Relaxed structures: NiS

One point defect at a time was put into NiS: Ni vacancy; S-on-Ni antisite. The perfect cell has 36 atoms. Its lattice was held, and the atoms relaxed.

A neutral Ni vacancy in NiS (P-3m1), 36-atom cell, relaxed in PBE (VASP):
{"group": "R-3m", "cell": {"a": 10.349, "c": 15.574}, "sites": [["Ni", "3b", 0, 0, 0.5], ["Ni", "6c", 0, 0, 0.1547], ["Ni", "6c", 0, 0, 0.3297], ["Ni", "18f", 0, 0.3267, 0], ["Ni", "18g", 0, 0.3443, 0.5], ["S", "18h", 0.1103, 0.2207, 0.2482], ["S", "18h", 0.1104, 0.5552, 0.5835], ["S", "18h", 0.111, 0.222, 0.5831]]}

A neutral S-on-Ni antisite in NiS (P-3m1), 36-atom cell, relaxed in PBE (VASP):
{"group": "R-3m", "cell": {"a": 10.349, "c": 15.574}, "sites": [["Ni", "3b", 0, 0, 0.5], ["Ni", "6c", 0, 0, 0.1671], ["Ni", "6c", 0, 0, 0.3324], ["Ni", "18f", 0, 0.3352, 0], ["Ni", "18g", 0, 0.3288, 0.5], ["S", "3a", 0, 0, 0], ["S", "18h", 0.1045, 0.5523, 0.5786], ["S", "18h", 0.1103, 0.5552, 0.9174], ["S", "18h", 0.1106, 0.2212, 0.5836]]}
